VMoTe2 (P-3m1)

VMoTe2 was modelled from VMoSe2 (P-3m1; itself made from VSe by substitution) by replacing Se by Te.

Structure relaxed by PBE in the program VASP. Also run on that structure: all-electron PBEsol (FLEUR). Relaxed separately: the machine-learned potential MACE-MPA-0.

Computing times, on virtual CPUs of a shared server
Method | k-points | One run
PBE (VASP) | 13×13×6 | not given
PBEsol (FLEUR) | 13×13×6 | 5.7 min on 6 CPUs
r2SCAN (VASP) | 13×13×6 | not given
MACE-MPA-0 | n/a | under 1 s on 1 CPU
One run is the wall time to compute the 4-atom cell from scratch, at fixed geometry with those k-points, plus any analysis of its bands, orbitals and charges, which differs between methods.

The cell's proportions changed by 65% as it relaxed. The density of states is a broadened average over interpolated bands, and can be 20% or more from the value at the Fermi level itself. The Fermi velocity is from interpolated bands, which at times puts it 10 to 20% too low. Bulk VMoTe2 was computed with parallel spins. At its relaxed geometry under PBE, one antiparallel start ends about 55 meV per magnetic atom higher, and no other order was tried.

data_VMoTe2
_symmetry_space_group_name_H-M 'P-3m1'
_symmetry_Int_Tables_number 164
_cell_length_a 4.371
_cell_length_b 4.371
_cell_length_c 5.178
_cell_angle_alpha 90
_cell_angle_beta 90
_cell_angle_gamma 120
loop_
_atom_site_label
_atom_site_fract_x
_atom_site_fract_y
_atom_site_fract_z
V1 0 0 0
Te1 0.3333 0.6667 0.2546
Mo1 0 0 0.5

Formation energy (eV/atom): MACE-MPA-0 gives 0.062
Spin moment per atom (μB): PBEsol gives 0.25
Volume per atom (Å³): MACE-MPA-0 gives 21.60
Bulk modulus (GPa): MACE-MPA-0 gives 80
Density of states at E_F (states/eV per atom): PBEsol gives 0.60
Mean Fermi velocity (10⁵ m/s): PBEsol gives 2.8

At 0 K, MACE-MPA-0 finds it unstable, with imaginary vibration at the zone centre (down to 84i cm⁻¹).